Orthorhombic Ta2Nb3 from first principles

The starting structure is a calculated one, made by putting other elements into a structure from the Materials Project or the Crystallography Open Database and relaxing it with the learned potential PET-OMat.

Our DFT code relaxed the cell in r2SCAN, with our DFT code's soft PAW datasets, plane waves to 500 eV, Gaussian smearing of 0.1 eV. A copy was also relaxed with the hybrid HSE06 (our DFT code) and PBEsol (our DFT code).

Computing times, on virtual CPUs of a shared AMD EPYC server
Method | k-points | One run
r2SCAN (our DFT code) | 14×14×14 | 2.6 min on 1 CPU
r2SCAN (VASP) | 14×14×14 | not given
PBEsol (our DFT code) | 14×14×14 | 71 s on 1 CPU
r2SCAN+SOC (our DFT code) | 14×14×14 | 71 s on 4 CPUs
TM (VASP) | 14×14×14 | not given
HSEsol (our DFT code) | 11×11×11 | 44 s on 12 CPUs
HSE06 (our DFT code) | 11×11×11 | 39 s on 12 CPUs
One run is the wall time to compute the 5-atom cell from scratch, at fixed geometry with those k-points, plus any analysis of its bands, orbitals and charges, which differs between methods.

HSE06 tends to make a metal's bands too wide and its moments too large, so a GGA is often nearer to measurement. The density of states is a broadened average over interpolated bands, and can be 20% or more from the value at the Fermi level itself.

The crystal is orthorhombic (Fmmm). Its primitive cell in fractional coordinates:
a, b, c = 2.862, 2.862, 11.818 Å; α, β, γ = 94.63°, 85.37°, 70.51°
Nb 0 0 0
Nb 0.6003 0.3997 0.7994
Nb 0.3997 0.6003 0.2006
Ta 0.7998 0.2002 0.4004
Ta 0.2002 0.7998 0.5996

At 0 K, r2SCAN finds no imaginary vibration at the zone centre.

Property | Method and value
Formation energy (eV/atom) | r2SCAN gives −0.002, HSE06 gives 0.000, PBEsol gives −0.001
Volume per atom (Å³) | r2SCAN gives 18.07, HSE06 gives 17.95, PBEsol gives 17.60
Bulk modulus (GPa) | PBEsol gives 192
Density of states at E_F (states/eV per atom) | r2SCAN gives 1.38, HSE06 gives 1.18, PBEsol gives 1.45
Shear modulus (GPa) | PBEsol gives 45
Debye temperature from elasticity (K) | PBEsol gives 250

It has no band gap in r2SCAN, and the states at the Fermi level are mainly Nb d and Ta d. It has none in HSEsol or HSE06 either. The machine-learned potential MACE-MPA-0 disagrees on the shear modulus, giving 13 GPa.